Relaxed structures: GaAlN2

Biaxial strain was applied to GaAlN2 in the (10-10) plane. Positive strain is tensile. Indices refer to the conventional cell of the ordered crystal (R3m). On the cubic axes of the simpler crystal in which Al and Ga aren't told apart, (10-10) is of the type {211}. The atoms and the rest of the lattice relaxed, so that the only stress is the imposed one.

GaAlN2 (R3m), -1% biaxial strain in the (10-10) plane, relaxed in r2SCAN:
{"group": "Cm", "cell": {"a": 5.464, "b": 3.104, "c": 10.29, "beta": 99.75}, "sites": [["Al", "2a", 0.0005, 0, 0.0029], ["Al", "2a", 0.2489, 0.5, 0.2477], ["Ga", "2a", 0.2502, 0, 0.7529], ["Ga", "2a", 0.4987, 0, 0.4976], ["N", "2a", 0.1878, 0.5, 0.0621], ["N", "2a", 0.1881, 0, 0.5625], ["N", "2a", 0.4359, 0, 0.3058], ["N", "2a", 0.4399, 0.5, 0.8185]]}

GaAlN2 (R3m), -1% biaxial strain in the (10-10) plane, relaxed in PBEsol:
{"group": "Cm", "cell": {"a": 5.471, "b": 3.107, "c": 10.296, "beta": 99.74}, "sites": [["Al", "2a", 0.0004, 0, 0.0029], ["Al", "2a", 0.2489, 0.5, 0.2479], ["Ga", "2a", 0.2501, 0, 0.7528], ["Ga", "2a", 0.4987, 0, 0.4977], ["N", "2a", 0.1878, 0.5, 0.062], ["N", "2a", 0.1882, 0, 0.5625], ["N", "2a", 0.4361, 0, 0.306], ["N", "2a", 0.4397, 0.5, 0.8181]]}

GaAlN2 (R3m), +1% biaxial strain in the (10-10) plane, relaxed in r2SCAN:
{"group": "Cm", "cell": {"a": 5.398, "b": 3.167, "c": 10.515, "beta": 100.29}, "sites": [["Al", "2a", 0.0013, 0, 0.0024], ["Al", "2a", 0.2494, 0.5, 0.2472], ["Ga", "2a", 0.2515, 0, 0.7523], ["Ga", "2a", 0.4995, 0, 0.497], ["N", "2a", 0.1871, 0, 0.563], ["N", "2a", 0.1872, 0.5, 0.0627], ["N", "2a", 0.4348, 0, 0.3063], ["N", "2a", 0.4394, 0.5, 0.819]]}

GaAlN2 (R3m), +1% biaxial strain in the (10-10) plane, relaxed in PBEsol:
{"group": "Cm", "cell": {"a": 5.402, "b": 3.17, "c": 10.523, "beta": 100.31}, "sites": [["Al", "2a", 0.2506, 0, 0.7526], ["Al", "2a", 0.4987, 0.5, 0.9977], ["Ga", "2a", 0.0005, 0.5, 0.5029], ["Ga", "2a", 0.2485, 0.5, 0.2479], ["N", "2a", 0.0607, 0, 0.1813], ["N", "2a", 0.0651, 0.5, 0.6933], ["N", "2a", 0.3128, 0, 0.9373], ["N", "2a", 0.313, 0.5, 0.437]]}

GaAlN2 (R3m), +2% biaxial strain in the (10-10) plane, relaxed in r2SCAN:
{"group": "Cm", "cell": {"a": 5.367, "b": 3.198, "c": 10.628, "beta": 100.56}, "sites": [["Al", "2a", 0.0016, 0, 0.0022], ["Al", "2a", 0.2496, 0.5, 0.247], ["Ga", "2a", 0.252, 0, 0.752], ["Ga", "2a", 0.4998, 0, 0.4968], ["N", "2a", 0.1866, 0, 0.5632], ["N", "2a", 0.187, 0.5, 0.063], ["N", "2a", 0.4343, 0, 0.3065], ["N", "2a", 0.4391, 0.5, 0.8193]]}

GaAlN2 (R3m), +2% biaxial strain in the (10-10) plane, relaxed in PBEsol:
{"group": "Cm", "cell": {"a": 5.369, "b": 3.201, "c": 10.636, "beta": 100.61}, "sites": [["Al", "2a", 0.0018, 0, 0.0021], ["Al", "2a", 0.2497, 0.5, 0.2472], ["Ga", "2a", 0.2521, 0, 0.7519], ["Ga", "2a", 0.4998, 0, 0.4969], ["N", "2a", 0.1865, 0, 0.5632], ["N", "2a", 0.1869, 0.5, 0.0629], ["N", "2a", 0.4343, 0, 0.3069], ["N", "2a", 0.4391, 0.5, 0.8189]]}

GaAlN2 (R3m), +2% biaxial strain in the (10-10) plane, other dimensions held, relaxed in r2SCAN:
{"group": "Cm", "cell": {"a": 5.431, "b": 3.198, "c": 10.605, "beta": 99.83}, "sites": [["Al", "2a", 0.2507, 0, 0.7528], ["Al", "2a", 0.4985, 0.5, 0.9977], ["Ga", "2a", 0.0001, 0.5, 0.5029], ["Ga", "2a", 0.2479, 0.5, 0.2478], ["N", "2a", 0.0608, 0, 0.181], ["N", "2a", 0.0657, 0.5, 0.6936], ["N", "2a", 0.313, 0, 0.9372], ["N", "2a", 0.3133, 0.5, 0.437]]}

GaAlN2 (R3m), +2% biaxial strain in the (10-10) plane, other dimensions held, relaxed in PBEsol:
{"group": "Cm", "cell": {"a": 5.436, "b": 3.201, "c": 10.611, "beta": 99.83}, "sites": [["Al", "2a", 0.2505, 0, 0.7527], ["Al", "2a", 0.4984, 0.5, 0.9978], ["Ga", "2a", 0, 0.5, 0.5028], ["Ga", "2a", 0.2479, 0.5, 0.2479], ["N", "2a", 0.061, 0, 0.1813], ["N", "2a", 0.0657, 0.5, 0.6933], ["N", "2a", 0.3131, 0, 0.9373], ["N", "2a", 0.3133, 0.5, 0.437]]}
